Relaxed structures: Sc3AlN4

In Sc3AlN4, every Al atom was replaced by Ga or In. Each began in the structure of Sc3AlN4, and the atoms and the lattice relaxed within its symmetry.

Sc3GaN4 (Cmmm), relaxed in LDA:
{"group": "Cmmm", "cell": {"a": 6.123, "b": 8.858, "c": 3.093}, "sites": [["Ga", "2b", 0, 0.5, 0], ["N", "4h", 0.2411, 0.5, 0.5], ["N", "4i", 0, 0.2459, 0], ["Sc", "2a", 0, 0, 0], ["Sc", "4f", 0.25, 0.25, 0.5]]}

Sc3InN4 (Cmmm), relaxed in LDA:
{"group": "Cmmm", "cell": {"a": 6.289, "b": 8.988, "c": 3.172}, "sites": [["In", "2b", 0, 0.5, 0], ["N", "4h", 0.2415, 0, 0.5], ["N", "4i", 0, 0.2428, 0], ["Sc", "2a", 0, 0, 0], ["Sc", "4f", 0.25, 0.25, 0.5]]}
